Relaxed structures: CdZnW2O8

One point defect at a time was put into CdZnW2O8: O vacancy (site 1 of 4); O vacancy (site 4 of 4). The perfect cell has 24 atoms. Its lattice was held, and the atoms relaxed.

A neutral O vacancy (site 1 of 4) in CdZnW2O8 (P2), 24-atom cell, relaxed in PBEsol (VASP):
23
Lattice="-4.7667 0 -4.9866 4.9091 0 -5.0208 4.8379 -5.8424 -0.0171" pbc="T T T"
O 1.324 -2.103 -9.189
O 3.683 -3.667 -8.193
Zn 2.544 -1.847 -7.575
W 4.901 -4.777 -7.489
O 1.276 -3.617 -6.771
O 6.122 -3.626 -6.836
O 1.136 -0.602 -6.539
O 3.919 -5.264 -5.936
O -1.161 -2.127 -5.777
O 3.657 -2.032 -5.83
Cd 7.784 -4.561 -5.439
W 0.043 -1.043 -5.004
W 4.894 -1.031 -4.963
Cd 2.493 -3.92 -4.945
O 1.254 -2.103 -4.166
O 0.949 -5.238 -4.063
O 5.91 -5.233 -4.116
O -1.008 -0.575 -3.45
O 3.788 -0.626 -3.435
O 3.677 -3.639 -3.101
W 4.97 -4.796 -2.578
Zn 2.416 -1.867 -2.444
O 0.98 -0.523 -1.528

A neutral O vacancy (site 4 of 4) in CdZnW2O8 (P2), 24-atom cell, relaxed in PBEsol (VASP):
23
Lattice="-4.7667 0 -4.9866 4.9091 0 -5.0208 4.8379 -5.8424 -0.0171" pbc="T T T"
O 1.434 -2.147 -9.204
O 3.756 -3.737 -8.132
W 4.982 -4.897 -7.513
Zn 2.546 -1.921 -7.459
O 6.122 -3.727 -6.828
O 1.348 -3.635 -6.842
O 1.178 -0.676 -6.542
O 3.902 -5.353 -5.94
O 3.779 -2.147 -5.799
O -0.915 -2.375 -5.655
W -0.085 -0.957 -5.062
Cd 7.333 -3.988 -5.03
W 5 -1.07 -5.029
Cd 1.968 -3.29 -4.685
O 1.073 -5.278 -4.057
O 5.976 -5.395 -4.003
O 3.891 -0.682 -3.486
O -0.908 -0.797 -3.392
O 3.734 -3.855 -3.339
Zn 2.066 -1.292 -3.147
W 4.915 -4.82 -2.475
O 1.134 -0.636 -1.552
O 3.932 -5.298 -0.949
